Pb6MgZnSe8 (P2/m)

Pb6MgZnSe8 was modelled from Pb6CdZnSe8 (P2/m; itself made from Pb3CdSe4 by substitution) by replacing Cd by Mg.

Structure relaxed by PBE in the program VASP. Relaxed separately: the machine-learned potential MACE-MPA-0.

Computing times, on virtual CPUs of a shared server
Method | k-points | One run
PBE (VASP) | 3×6×2 | 4 min on 4 CPUs
MACE-MPA-0 | n/a | under 1 s on 1 CPU
One run is the wall time to compute the 16-atom cell from scratch, at fixed geometry with those k-points, plus any analysis of its bands, orbitals and charges, which differs between methods.

A machine-learned potential finds that this structure, once disturbed, distorts and gains at least 29 meV per atom. Spin-orbit coupling is left out of the properties listed below, though the crystal holds Pb.

data_Pb6MgZnSe8
_symmetry_space_group_name_H-M 'P2/m'
_symmetry_Int_Tables_number 10
_cell_length_a 7.377
_cell_length_b 4.243
_cell_length_c 14.24
_cell_angle_alpha 90
_cell_angle_beta 99.88
_cell_angle_gamma 90
loop_
_atom_site_label
_atom_site_fract_x
_atom_site_fract_y
_atom_site_fract_z
Zn1 0.5 0.5 0
Se1 0.1235 0 0.3672
Se2 0.3712 0 0.0984
Se3 0.6228 0.5 0.3683
Se4 0.8662 0.5 0.1013
Mg1 0 0 0
Pb1 0.7451 0 0.2364
Pb2 0.5 0 0.5
Pb3 0.2462 0.5 0.2353
Pb4 0 0.5 0.5

Mg has 6 Se at 2.84 to 2.85 Å; Zn has 6 Se at 2.80 to 2.84 Å; Pb has 6 Se at 3.07 to 3.13 Å.

At 0 K, MACE-MPA-0 finds it unstable against strain.

Method | Band gap (eV) | Formation energy (eV/atom) | Volume per atom (Å³)
PBE | 0.29 | −0.597 | 27.45
MACE-MPA-0 | n/a | −0.602 | 27.40

The PBE gap is so narrow that the bands may be crossed or inverted. The tight-binding model GFN1-xTB disagrees on the volume per atom, giving 24.76 Å³.